Relaxed structures: In2Ga3P4Sb

In In2Ga3P4Sb, every P atom was replaced by N or As. Each began in the structure of In2Ga3P4Sb, and the atoms and the lattice relaxed within its symmetry.

In2Ga3P4Sb (R3m), relaxed in r2SCAN+SOC (our DFT code):
{"group": "R3m", "cell": {"a": 4.082, "c": 50.147}, "sites": [["Ga", "3a", 0, 0, 0.0035], ["Ga", "3a", 0, 0, 0.597], ["Ga", "3a", 0, 0, 0.8001], ["In", "3a", 0, 0, 0.1985], ["In", "3a", 0, 0, 0.4016], ["P", "3a", 0, 0, 0.0502], ["P", "3a", 0, 0, 0.2496], ["P", "3a", 0, 0, 0.4526], ["P", "3a", 0, 0, 0.8471], ["Sb", "3a", 0, 0, 0.6498]]}

In2Ga3P4Sb (R3m), relaxed in LDA (CP2K):
{"group": "R3m", "cell": {"a": 4.039, "c": 49.619}, "sites": [["Ga", "3a", 0, 0, 0.0034], ["Ga", "3a", 0, 0, 0.5968], ["Ga", "3a", 0, 0, 0.8], ["In", "3a", 0, 0, 0.1986], ["In", "3a", 0, 0, 0.4017], ["P", "3a", 0, 0, 0.0502], ["P", "3a", 0, 0, 0.2496], ["P", "3a", 0, 0, 0.4527], ["P", "3a", 0, 0, 0.8472], ["Sb", "3a", 0, 0, 0.6497]]}

In2Ga3N4Sb (R3m), unstable to distortion according to a learned potential, relaxed in BEEF-vdW (VASP):
{"group": "R3m", "cell": {"a": 3.386, "c": 52.334}, "sites": [["Ga", "3a", 0, 0, 0.196], ["Ga", "3a", 0, 0, 0.4214], ["Ga", "3a", 0, 0, 0.971], ["In", "3a", 0, 0, 0.5832], ["In", "3a", 0, 0, 0.8091], ["N", "3a", 0, 0, 0.1589], ["N", "3a", 0, 0, 0.5412], ["N", "3a", 0, 0, 0.7672], ["N", "3a", 0, 0, 0.933], ["Sb", "3a", 0, 0, 0.369]]}

In2Ga3N4Sb (R3m), unstable to distortion according to a learned potential, relaxed in r2SCAN+SOC (our DFT code):
{"group": "R3m", "cell": {"a": 3.323, "c": 51.921}, "sites": [["Ga", "3a", 0, 0, 0.1959], ["Ga", "3a", 0, 0, 0.4218], ["Ga", "3a", 0, 0, 0.9702], ["In", "3a", 0, 0, 0.5828], ["In", "3a", 0, 0, 0.8092], ["N", "3a", 0, 0, 0.1591], ["N", "3a", 0, 0, 0.5411], ["N", "3a", 0, 0, 0.7675], ["N", "3a", 0, 0, 0.9327], ["Sb", "3a", 0, 0, 0.3698]]}

In2Ga3N4Sb (R3m), unstable to distortion according to a learned potential, relaxed in HSE06 (our DFT code):
{"group": "R3m", "cell": {"a": 3.322, "c": 51.224}, "sites": [["Ga", "3a", 0, 0, 0.0283], ["Ga", "3a", 0, 0, 0.5791], ["Ga", "3a", 0, 0, 0.8038], ["In", "3a", 0, 0, 0.1911], ["In", "3a", 0, 0, 0.4164], ["N", "3a", 0, 0, 0.0664], ["N", "3a", 0, 0, 0.2332], ["N", "3a", 0, 0, 0.4585], ["N", "3a", 0, 0, 0.8412], ["Sb", "3a", 0, 0, 0.6319]]}

In2Ga3N4Sb (R3m), unstable to distortion according to a learned potential, relaxed in LDA (CP2K):
{"group": "R3m", "cell": {"a": 3.307, "c": 49.94}, "sites": [["Ga", "3a", 0, 0, 0.1967], ["Ga", "3a", 0, 0, 0.419], ["Ga", "3a", 0, 0, 0.9747], ["In", "3a", 0, 0, 0.5852], ["In", "3a", 0, 0, 0.808], ["N", "3a", 0, 0, 0.1585], ["N", "3a", 0, 0, 0.5421], ["N", "3a", 0, 0, 0.7649], ["N", "3a", 0, 0, 0.9357], ["Sb", "3a", 0, 0, 0.3652]]}

In2Ga3As4Sb (R3m), relaxed in BEEF-vdW (VASP):
{"group": "R3m", "cell": {"a": 4.289, "c": 52.606}, "sites": [["As", "3a", 0, 0, 0.0492], ["As", "3a", 0, 0, 0.2506], ["As", "3a", 0, 0, 0.4522], ["As", "3a", 0, 0, 0.8476], ["Ga", "3a", 0, 0, 0.0018], ["Ga", "3a", 0, 0, 0.5985], ["Ga", "3a", 0, 0, 0.8001], ["In", "3a", 0, 0, 0.1992], ["In", "3a", 0, 0, 0.4009], ["Sb", "3a", 0, 0, 0.65]]}

In2Ga3As4Sb (R3m), relaxed in r2SCAN+SOC (our DFT code):
{"group": "R3m", "cell": {"a": 4.202, "c": 51.563}, "sites": [["As", "3a", 0, 0, 0.0491], ["As", "3a", 0, 0, 0.2506], ["As", "3a", 0, 0, 0.4522], ["As", "3a", 0, 0, 0.8476], ["Ga", "3a", 0, 0, 0.0018], ["Ga", "3a", 0, 0, 0.5985], ["Ga", "3a", 0, 0, 0.8], ["In", "3a", 0, 0, 0.1993], ["In", "3a", 0, 0, 0.4009], ["Sb", "3a", 0, 0, 0.65]]}

In2Ga3As4Sb (R3m), relaxed in HSE06 (our DFT code):
{"group": "R3m", "cell": {"a": 4.207, "c": 51.6}, "sites": [["As", "3a", 0, 0, 0.0492], ["As", "3a", 0, 0, 0.2506], ["As", "3a", 0, 0, 0.4521], ["As", "3a", 0, 0, 0.8477], ["Ga", "3a", 0, 0, 0.0017], ["Ga", "3a", 0, 0, 0.5986], ["Ga", "3a", 0, 0, 0.8], ["In", "3a", 0, 0, 0.1993], ["In", "3a", 0, 0, 0.4008], ["Sb", "3a", 0, 0, 0.6501]]}

In2Ga3As4Sb (R3m), relaxed in PBE0 (our DFT code):
{"group": "R3m", "cell": {"a": 4.2, "c": 51.536}, "sites": [["As", "3a", 0, 0, 0.1523], ["As", "3a", 0, 0, 0.5479], ["As", "3a", 0, 0, 0.7494], ["As", "3a", 0, 0, 0.9509], ["Ga", "3a", 0, 0, 0.2], ["Ga", "3a", 0, 0, 0.4013], ["Ga", "3a", 0, 0, 0.9984], ["In", "3a", 0, 0, 0.5993], ["In", "3a", 0, 0, 0.8007], ["Sb", "3a", 0, 0, 0.3499]]}

In2Ga3As4Sb (R3m), relaxed in LDA (CP2K):
{"group": "R3m", "cell": {"a": 4.162, "c": 51.035}, "sites": [["As", "3a", 0, 0, 0.0491], ["As", "3a", 0, 0, 0.2507], ["As", "3a", 0, 0, 0.4523], ["As", "3a", 0, 0, 0.8476], ["Ga", "3a", 0, 0, 0.0016], ["Ga", "3a", 0, 0, 0.5984], ["Ga", "3a", 0, 0, 0.7999], ["In", "3a", 0, 0, 0.1994], ["In", "3a", 0, 0, 0.401], ["Sb", "3a", 0, 0, 0.6499]]}

In2Ga3As4Sb (R3m), held on the lattice of In2Ga3P4Sb, relaxed in BEEF-vdW (VASP):
{"group": "R3m", "cell": {"a": 4.141, "c": 50.882}, "sites": [["As", "3a", 0, 0, 0.1525], ["As", "3a", 0, 0, 0.5476], ["As", "3a", 0, 0, 0.7492], ["As", "3a", 0, 0, 0.9509], ["Ga", "3a", 0, 0, 0.2001], ["Ga", "3a", 0, 0, 0.4017], ["Ga", "3a", 0, 0, 0.9983], ["In", "3a", 0, 0, 0.5988], ["In", "3a", 0, 0, 0.8005], ["Sb", "3a", 0, 0, 0.3503]]}

In2Ga3As4Sb (R3m), held on the lattice of In2Ga3P4Sb, relaxed in r2SCAN+SOC (our DFT code):
{"group": "R3m", "cell": {"a": 4.082, "c": 50.146}, "sites": [["As", "3a", 0, 0, 0.1526], ["As", "3a", 0, 0, 0.5476], ["As", "3a", 0, 0, 0.7492], ["As", "3a", 0, 0, 0.951], ["Ga", "3a", 0, 0, 0.2002], ["Ga", "3a", 0, 0, 0.4016], ["Ga", "3a", 0, 0, 0.9983], ["In", "3a", 0, 0, 0.5988], ["In", "3a", 0, 0, 0.8005], ["Sb", "3a", 0, 0, 0.3503]]}

In2Ga3As4Sb (R3m), held on the lattice of In2Ga3P4Sb, relaxed in HSE06 (our DFT code):
{"group": "R3m", "cell": {"a": 4.085, "c": 50.158}, "sites": [["As", "3a", 0, 0, 0.1525], ["As", "3a", 0, 0, 0.5477], ["As", "3a", 0, 0, 0.7492], ["As", "3a", 0, 0, 0.9509], ["Ga", "3a", 0, 0, 0.2002], ["Ga", "3a", 0, 0, 0.4016], ["Ga", "3a", 0, 0, 0.9984], ["In", "3a", 0, 0, 0.5989], ["In", "3a", 0, 0, 0.8005], ["Sb", "3a", 0, 0, 0.3502]]}

In2Ga3As4Sb (R3m), held on the lattice of In2Ga3P4Sb, relaxed in LDA (CP2K):
{"group": "R3m", "cell": {"a": 4.039, "c": 49.614}, "sites": [["As", "3a", 0, 0, 0.049], ["As", "3a", 0, 0, 0.2509], ["As", "3a", 0, 0, 0.4525], ["As", "3a", 0, 0, 0.8475], ["Ga", "3a", 0, 0, 0.0015], ["Ga", "3a", 0, 0, 0.5983], ["Ga", "3a", 0, 0, 0.7997], ["In", "3a", 0, 0, 0.1996], ["In", "3a", 0, 0, 0.4013], ["Sb", "3a", 0, 0, 0.6496]]}
